Crystal record: CrWO2 (P-6)

This crystal was derived from TiWO2 (P-6; itself made from TaN by substitution) by replacing Ti by Cr.

VASP relaxed the cell in PBE, with PBE PAW potentials (O, Cr_pv, W_sv), a 520 eV cutoff, Gaussian smearing of 0.1 eV.

Computing times, on virtual CPUs of a shared server
Method | k-points | One run
PBE (VASP) | 8×8×5 | 5.2 min on 4 CPUs
One run is the wall time to compute the 12-atom cell from scratch, at fixed geometry with those k-points, plus any analysis of its bands, orbitals and charges, which differs between methods.

A machine-learned potential finds that this structure, once disturbed, distorts and gains at least 250 meV per atom. PBE often misses the gap of magnetic compounds like this one. The density of states is a broadened average over interpolated bands, and can be 20% or more from the value at the Fermi level itself. The spins were started parallel, and another order may lie lower.

{"space_group": "P-6 (No. 174)", "abc_angstrom": [4.851, 4.851, 6.511], "angles": [90, 90, 120], "sites": [["O", "6l", 0.0105, 0.4075, 0.2522], ["Cr", "2g", 0, 0, 0.2825], ["Cr", "1e", 0.6667, 0.3333, 0], ["W", "1c", 0.3333, 0.6667, 0], ["W", "1d", 0.3333, 0.6667, 0.5], ["W", "1f", 0.6667, 0.3333, 0.5]]}

Property | PBE
Formation energy (eV/atom) | −0.759
Spin moment per atom (μB) | 0.77
Volume per atom (Å³) | 11.06
Density of states within 0.4 eV of E_F (states/eV per atom) | 0.68

It has no band gap in PBE, and the states at the Fermi level are mainly Cr d and W d. The machine-learned potential PET-OMat-S has no result, as it relaxes the crystal to another structure.